Computed properties of Sr2CuTl2O6 (Cmce)

The starting structure is that of Tl2Ba2CuO6 (Cmce), with Ba replaced by Sr.

How was it computed?
VASP relaxed the cell in PBEsol, with PBE PAW potentials (O, Cu, Sr_sv, Tl_d), a 520 eV cutoff, Gaussian smearing of 0.1 eV. A copy was also relaxed with the machine-learned potential MACE-MPA-0.

Computing times, on virtual CPUs of a shared server
Method | k-points | One run
PBEsol (VASP) | 6×6×6 | 3.8 min on 16 CPUs
MACE-MPA-0 | n/a | under 1 s on 1 CPU
One run is the wall time to compute the 22-atom cell from scratch, at fixed geometry with those k-points, plus any analysis of its bands, orbitals and charges, which differs between methods.

The density of states is a broadened average over interpolated bands, and can be 20% or more from the value at the Fermi level itself. The k-mesh alone can make changes of about 3% in the density of states, so its trend here is hardly resolved.

What does the calculation predict?
Method | Formation energy (eV/atom) | Volume per atom (Å³) | Bulk modulus (GPa) | Density of states within 0.4 eV of E_F (states/eV per atom)
PBEsol | −1.547 | 14.34 | n/a | 0.14
MACE-MPA-0 | −1.597 | 15.11 | 71 | n/a

It has no band gap in PBEsol, and the states at the Fermi level are mainly O p and Cu d.

What is known of its stability?
At 0 K, MACE-MPA-0 finds it unstable, with imaginary vibration at the zone centre (down to 55i cm⁻¹).

Where are the atoms?
data_Sr2CuTl2O6
_symmetry_space_group_name_H-M 'Cmce'
_symmetry_Int_Tables_number 64
_cell_length_a 5.276
_cell_length_b 22.511
_cell_length_c 5.311
_cell_angle_alpha 90
_cell_angle_beta 90
_cell_angle_gamma 90
loop_
_atom_site_label
_atom_site_fract_x
_atom_site_fract_y
_atom_site_fract_z
O1 0 0.2925 0.0254
O2 0 0.1085 0.0023
O3 0.25 0.4999 0.25
Cu1 0 0 0
Sr1 0 0.0782 0.4991
Tl1 0 0.3009 0.4898